Relaxed structures: WMoSe3Te

One point defect at a time was put into WMoSe3Te: Se vacancy (site 1 of 3); W-on-Se antisite (site 3 of 3); W-on-Te antisite. The perfect cell has 24 atoms. Its lattice was held, and the atoms relaxed.

A neutral Se vacancy (site 1 of 3) in WMoSe3Te (P3m1), 24-atom cell, relaxed in r2SCAN+rVV10 (VASP):
{"group": "P3m1", "cell": {"a": 6.731, "c": 13.389}, "sites": [["Mo", "1c", "2/3", "1/3", 0.2542], ["Mo", "3d", 0.1636, 0.3272, 0.2542], ["Se", "1a", 0, 0, 0.3757], ["Se", "1c", "2/3", "1/3", 0.6179], ["Se", "3d", 0.0058, 0.5029, 0.3761], ["Se", "3d", 0.1667, 0.3335, 0.6178], ["Se", "3d", 0.5009, 0.0018, 0.1321], ["Te", "1c", "2/3", "1/3", 0.8805], ["Te", "3d", 0.1664, 0.3327, 0.8807], ["W", "1a", 0, 0, 0.7396], ["W", "3d", 0.0002, 0.5001, 0.7399]]}

A neutral Se vacancy (site 1 of 3) in WMoSe3Te (P3m1), 24-atom cell, relaxed in rev-vdW-DF2 (VASP):
{"group": "P3m1", "cell": {"a": 6.722, "c": 13.292}, "sites": [["Mo", "1c", "2/3", "1/3", 0.2539], ["Mo", "3d", 0.1631, 0.3262, 0.2539], ["Se", "1a", 0, 0, 0.3782], ["Se", "1c", "2/3", "1/3", 0.6156], ["Se", "3d", 0.0058, 0.5029, 0.3776], ["Se", "3d", 0.1668, 0.3336, 0.6154], ["Se", "3d", 0.5008, 0.0016, 0.1298], ["Te", "1c", "2/3", "1/3", 0.8831], ["Te", "3d", 0.1663, 0.3327, 0.8833], ["W", "1a", 0, 0, 0.7395], ["W", "3d", 0.0002, 0.5001, 0.7399]]}

A neutral W-on-Se antisite (site 3 of 3) in WMoSe3Te (P3m1), 24-atom cell, relaxed in r2SCAN+rVV10 (VASP):
{"group": "P3m1", "cell": {"a": 6.731, "c": 13.389}, "sites": [["Mo", "1c", "2/3", "1/3", 0.2594], ["Mo", "3d", 0.1574, 0.3147, 0.2613], ["Se", "1a", 0, 0, 0.1299], ["Se", "1c", "2/3", "1/3", 0.6116], ["Se", "3d", 0.165, 0.33, 0.6117], ["Se", "3d", 0.5009, 0.0019, 0.1366], ["Se", "3d", 0.5014, 0.0028, 0.3821], ["Te", "1c", "2/3", "1/3", 0.875], ["Te", "3d", 0.1674, 0.3347, 0.8752], ["W", "1a", 0, 0, 0.3881], ["W", "1a", 0, 0, 0.7354], ["W", "3d", 0.5005, 0.001, 0.7333]]}

A neutral W-on-Se antisite (site 3 of 3) in WMoSe3Te (P3m1), 24-atom cell, relaxed in rev-vdW-DF2 (VASP):
{"group": "P3m1", "cell": {"a": 6.722, "c": 13.292}, "sites": [["Mo", "1c", "2/3", "1/3", 0.2585], ["Mo", "3d", 0.1575, 0.3151, 0.2607], ["Se", "1a", 0, 0, 0.1277], ["Se", "1c", "2/3", "1/3", 0.6094], ["Se", "3d", 0.1649, 0.3298, 0.6096], ["Se", "3d", 0.5006, 0.0013, 0.1339], ["Se", "3d", 0.5018, 0.0036, 0.3837], ["Te", "1c", "2/3", "1/3", 0.8781], ["Te", "3d", 0.1674, 0.3348, 0.8783], ["W", "1a", 0, 0, 0.3907], ["W", "1a", 0, 0, 0.7359], ["W", "3d", 0.5006, 0.0011, 0.7337]]}

A neutral W-on-Te antisite in WMoSe3Te (P3m1), 24-atom cell, relaxed in r2SCAN+rVV10 (VASP):
{"group": "P3m1", "cell": {"a": 6.731, "c": 13.389}, "sites": [["Mo", "1c", "2/3", "1/3", 0.2534], ["Mo", "3d", 0.166, 0.3321, 0.251], ["Se", "1a", 0, 0, 0.1287], ["Se", "1a", 0, 0, 0.3745], ["Se", "1c", "2/3", "1/3", 0.6072], ["Se", "3d", 0.002, 0.501, 0.3746], ["Se", "3d", 0.1682, 0.3364, 0.6226], ["Se", "3d", 0.5018, 0.0037, 0.1292], ["Te", "3d", 0.1654, 0.3308, 0.8832], ["W", "1a", 0, 0, 0.7408], ["W", "1c", "2/3", "1/3", 0.8797], ["W", "3d", 0.5174, 0.0349, 0.7447]]}
